Relaxed structures: Ta2NbN3

Films of Ta2NbN3 with (10-10) faces were cut to different thicknesses. Each has the bulk's composition, and bare surfaces. Indices refer to the conventional cell of the ordered crystal (P-62m). On the hexagonal axes of the simpler crystal in which Nb and Ta aren't told apart, (10-10) is of the type {11-20}. The in-plane lattice was held at the bulk's, and all atoms relaxed.

Ta2NbN3 (P-62m), relaxed in PBE (Quantum ESPRESSO):
{"group": "P-62m", "cell": {"a": 5.117, "c": 2.893}, "sites": [["N", "3f", 0, 0.3385, 0], ["Nb", "1b", 0, 0, 0.5], ["Ta", "2d", "1/3", "2/3", 0.5]]}

The (10-10) surface of Ta2NbN3 (P-62m), 4.4 Å film, relaxed in PBE (Quantum ESPRESSO):
6
Lattice="5.1165 0 0 0 2.8928 0 0 0 15.994" pbc="T T F"
N 1.589 0 6.633
Ta 0.128 1.446 6.604
N 4.267 0 7.997
Nb 2.533 1.446 7.997
N 1.589 0 9.361
Ta 0.128 1.446 9.39

The (10-10) surface of Ta2NbN3 (P-62m), 8.9 Å film, relaxed in PBE (Quantum ESPRESSO):
12
Lattice="5.1165 0 0 0 2.8928 0 0 0 20.4266" pbc="T T F"
Ta 0.116 1.446 6.615
N 1.562 0 6.654
N 4.275 0 7.988
Nb 2.557 1.446 7.959
N 1.712 0 9.501
Ta 0.011 1.446 9.48
N 4.271 0 10.925
Ta 2.569 1.446 10.946
N 1.717 0 12.438
Nb 5.115 1.446 12.467
N 4.12 0 13.773
Ta 2.675 1.446 13.812

The (10-10) surface of Ta2NbN3 (P-62m), 13.3 Å film, relaxed in PBE (Quantum ESPRESSO):
18
Lattice="5.1165 0 0 0 2.8928 0 0 0 24.8592" pbc="T T F"
Ta 0.113 1.446 6.614
N 1.559 0 6.655
N 4.273 0 7.987
Nb 2.555 1.446 7.959
N 1.709 0 9.5
Ta 0.004 1.446 9.475
N 4.257 0 10.928
Ta 2.567 1.446 10.947
N 1.735 0 12.43
Nb 0.006 1.446 12.43
N 4.257 0 13.931
Ta 2.567 1.446 13.912
N 1.709 0 15.359
Ta 0.004 1.446 15.384
N 4.273 0 16.872
Nb 2.555 1.446 16.9
N 1.559 0 18.205
Ta 0.113 1.446 18.245

The (10-10) surface of Ta2NbN3 (P-62m), 17.7 Å film, relaxed in PBE (Quantum ESPRESSO):
24
Lattice="5.1165 0 0 0 2.8928 0 0 0 29.2918" pbc="T T F"
Ta 0.112 1.446 6.616
N 1.558 0 6.657
N 4.272 0 7.987
Nb 2.554 1.446 7.96
N 1.707 0 9.5
Ta 0.002 1.446 9.476
N 4.255 0 10.93
Ta 2.566 1.446 10.945
N 1.734 0 12.427
Nb 0.004 1.446 12.43
N 4.256 0 13.931
Ta 2.563 1.446 13.906
N 1.698 0 15.36
Ta 0.005 1.446 15.386
N 4.293 0 16.865
Nb 2.563 1.446 16.862
Ta 0.007 1.446 18.346
N 1.696 0 18.362
N 4.265 0 19.791
Ta 2.561 1.446 19.816
N 1.714 0 21.305
Nb 5.112 1.446 21.331
N 4.116 0 22.635
Ta 2.67 1.446 22.676
